KCu3V4O12 (R-3)

The starting structure is that of NaRu4Cu3O12 (Im-3), with Ru replaced by V, and Na replaced by K.

Method
VASP relaxed the atoms and the lattice in PBE+U, with PBE PAW potentials (O, K_sv, V_pv, Cu), a 520 eV cutoff, Gaussian smearing of 0.05 eV, U = 3.25 eV on V d and 4×4×4 k-points along the computed cell's own vectors. r2SCAN was run once at that geometry, with no U, from the same starting spins. The spins are collinear and spin–orbit coupling is left out, so no moment has an orbital part. An atom's moment is the part within a sphere round it, so the atoms' moments needn't add up to the cell's. In a test, such moments on V to Ni lay typically 0.2 to 0.4 μB from measured ordered moments. In a test, a search of spin orders like the one below ended with antiparallel spins for three in four known antiferromagnets, and with parallel ones for seven in eight ferromagnets.

Computing times, on virtual CPUs of a shared Intel Xeon server
Method | k-points | Work | Runs | Total CPU time
PBE+U (VASP) | 4×4×4 | 1 cell of 20 atoms, relaxed | 14 | 10 h
r2SCAN (VASP) | 4×4×4 | 1 cell of 20 atoms, fixed geometry | 1 | 66 min
A total includes any relaxation, mostly from another method's geometry, and further runs for band edges, spin states, other properties or references, whose cells and meshes can differ.

The relaxed crystal lies within 0.1 Å of the higher symmetry Im-3. In a test of crystals so near a higher symmetry, about one in twenty had stopped over 1 meV per atom short of its minimum. In a metal, r2SCAN tends to overstate moments. The PBE+U formation energy is against the pure elements, each relaxed by the same method but with no U on V. It includes the fitted corrections of Wang et al. (2021) that the Materials Project uses: −0.687 eV for each O and −1.700 eV for each V. In a test on known compounds, such values lay typically 0.05 eV per atom from measured enthalpies, and over 0.18 in one case of ten. It doesn't show whether the crystal is stable against other compounds.

Results
Property | Method and value
Net spin moment of the 20-atom cell | PBE+U gives 0.07 μB, r2SCAN gives 3.06 μB
Formation energy | PBE+U gives −1.907 eV/atom
Volume | PBE+U gives 10.15 Å³ per atom

In PBE+U the state given has antiparallel spins that cancel, and no gap or one of under 0.1 eV. Its spins started with sizes of 3 μB on V. The crystal was first relaxed from a start with parallel spins, and two other patterns of signs were then tried at that geometry. The lower lay 76 meV per atom of V below the first state, so it was relaxed in its turn and is the one given. The first had parallel spins, with a net moment of 0.68 μB for this cell. An order that wasn't tried may lie lower. The relaxation kept the symmetry of the atoms and their starting spins. Any distortions of under 0.02 Å were then averaged out. The crystal started in the space group Im-3 and ended in R-3. That change may belong to this one state at 0 K, and need not be seen in a sample. r2SCAN reached another spin state than PBE+U did.

Structure
The crystal is trigonal, R-3 (No. 148, hexagonal axes), with a = 10.457 Å, c = 6.433 Å. These and the sites are of the conventional cell, and the computed one has 20 atoms.

Element | Site | Position | Spin moment in PBE+U (μB) | Spin moment in r2SCAN (μB)
O | 18f | 0.1613, 0.1411, 0.3324 | −0.08 | −0.02
O | 18f | 0.0391, 0.2654, 0.0853 | −0.10 | −0.05
K | 3a | 0, 0, 0 | 0.00 | 0.00
V | 9d | 0, 1/2, 1/2 | 0.92 | 0.82
V | 3b | 0, 0, 1/2 | −0.13 | 0.12
Cu | 9e | 0, 1/2, 0 | −0.47 | 0.23